Computed properties of BiGaO3 (R-3)

This crystal was built from BiInO3 (R-3; itself made from In2O3 by substitution) by replacing In by Ga.

Method
We optimised the atoms and lattice with plane-wave PBEsol in VASP, keeping the symmetry. We then ran the hybrid HSE06@PBE (GPAW) on the result. For comparison we relaxed it with the machine-learned potential SevenNet-0+D3(BJ).

Computing times, on virtual CPUs of a shared server
Method | k-points | One run
PBEsol (VASP) | 6×6×6 | not given
revTPSS (VASP) | 6×6×6 | not given
HSE06@PBE (GPAW) | 3×3×3 | 4.8 min on 4 CPUs
SevenNet-0+D3(BJ) | n/a | under 1 s on 1 CPU
One run is the wall time to compute the 10-atom cell from scratch, at fixed geometry with those k-points, plus any analysis of its bands, orbitals and charges, which differs between methods.

The cell's proportions changed by 41% as it relaxed. The HSE06@PBE k-mesh misses a band edge, which was reached by a step of 0.13 eV along the PBEsol bands. Spin-orbit coupling is left out of the properties listed below, though the crystal holds Bi. In PBEsol, the conduction edge lies off the points of symmetry and was only roughly located, which at times puts the electron mass 10% or more off.

Structure
data_BiGaO3
_symmetry_space_group_name_H-M 'R-3'
_symmetry_Int_Tables_number 148
_cell_length_a 5.182
_cell_length_b 5.182
_cell_length_c 18.581
_cell_angle_alpha 90
_cell_angle_beta 90
_cell_angle_gamma 120
loop_
_atom_site_label
_atom_site_fract_x
_atom_site_fract_y
_atom_site_fract_z
O1 0.335 0.0299 0.1078
Ga1 0 0 0.1657
Bi1 0 0 0.3897

Properties
Band gap (eV): PBEsol gives 2.90, HSE06@PBE gives 4.12
Formation energy (eV/atom): PBEsol gives −1.559, SevenNet-0+D3(BJ) gives −1.564
Volume per atom (Å³): PBEsol gives 14.40, SevenNet-0+D3(BJ) gives 13.41
Bulk modulus (GPa): SevenNet-0+D3(BJ) gives 94
Harmonic-mean electron mass (m_e): PBEsol gives 0.965
Highest TO phonon at Γ (cm⁻¹): SevenNet-0+D3(BJ) gives 605

In PBEsol the gap is indirect; the valence edge is mainly O p; the conduction edge is mainly Bi p and O p.

Stability
At 0 K, local-orbital revPBE in the program SIESTA finds no imaginary vibration at the zone centre.